BaAsBS4 (C2/m)

This crystal was derived from BaBiBS4 (C2/m) by replacing Bi by As.

r2SCAN: meta-GGA DFT (our DFT code), gave the structure
HSE06: hybrid DFT (VASP), at the r2SCAN geometry
PBEsol: plane-wave DFT (our DFT code), relaxed for itself

Computing times, on virtual CPUs of a shared AMD EPYC server
Method | k-points | One run
r2SCAN (our DFT code) | 5×5×4 | 1.9 min on 1 CPU
PBEsol (our DFT code) | 5×5×4 | 55 s on 1 CPU
SCAN (VASP) | 5×5×4 | not given
HSE06 (VASP) | 3×3×2 | not given
DD-RSH-CAM+SOC (our DFT code) | 3×3×2 | 4.3 min on 4 CPUs
One run is the wall time to compute the 14-atom cell from scratch, at fixed geometry with those k-points, plus any analysis of its bands, orbitals and charges, which differs between methods. One run of DD-RSH-CAM+SOC (our DFT code) leaves out the run for its permittivity.

The formation energy's elemental references include the S8 molecule.

Band gap (eV): r2SCAN gives 2.51, HSE06 gives 3.18, PBEsol gives 2.07
Formation energy (eV/atom): r2SCAN gives −1.043, PBEsol gives −0.896
Volume per atom (Å³): r2SCAN gives 25.72, PBEsol gives 24.41
Mean static permittivity: r2SCAN gives 13.1
Bulk modulus (GPa): PBEsol gives 25
Harmonic-mean electron mass (m_e): r2SCAN gives 0.701, PBEsol gives 0.818

In r2SCAN the gap is nearly direct; the valence edge is mainly S p.

At 0 K, r2SCAN finds no imaginary vibration at the zone centre, though the machine-learned potential SevenNet-0 finds it unstable, with imaginary vibration at the zone centre (down to 54i cm⁻¹).

The crystal is monoclinic (C2/m). Its primitive cell in POSCAR format:
BaAsBS4
1.0
8.0024 -3.0731 -0.024
8.0024 3.0731 -0.024
-1.6399 0 7.3257
B S Ba As
2 8 2 2
Direct
0.1088 0.1088 0.6647
0.8912 0.8912 0.3353
0.0331 0.0331 0.8035
0.9669 0.9669 0.1965
0.3316 0.3316 0.9879
0.6684 0.6684 0.0121
0.9044 0.4 0.5874
0.0956 0.6 0.4126
0.6 0.0956 0.4126
0.4 0.9044 0.5874
0.167 0.167 0.1768
0.833 0.833 0.8232
0.4181 0.4181 0.2606
0.5819 0.5819 0.7394

B has 3 S at 1.77 to 1.82 Å; As has 3 S at 2.20 to 2.35 Å.